Relaxed structures: PdNiAuZn

The Pd and Au atoms of PdNiAuZn were arranged in different patterns on the sites that they share. All patterns used one cell of 16 atoms with 8 of these sites, and the atoms and the lattice relaxed.

PdNiAuZn (P42/mmc), relaxed in PBEsol (VASP) (doubtful: the cells may differ in a second way, such as a distortion that only some of them made, so their differences needn't come from the stated change):
{"group": "P4_2/mmc", "cell": {"a": 3.913, "c": 7.169}, "sites": [["Au", "2f", 0.5, 0.5, 0.25], ["Ni", "2d", 0, 0.5, 0.5], ["Pd", "2e", 0, 0, 0.25], ["Zn", "2c", 0, 0.5, 0]]}

PdNiAuZn (P4/nmm), relaxed in PBEsol (VASP):
{"group": "P4/nmm", "origin": 2, "cell": {"a": 4.41, "c": 5.651}, "sites": [["Au", "2a", 0.25, 0.75, 0], ["Ni", "2c", 0.25, 0.25, 0.7493], ["Pd", "2b", 0.25, 0.75, 0.5], ["Zn", "2c", 0.25, 0.25, 0.2651]]}
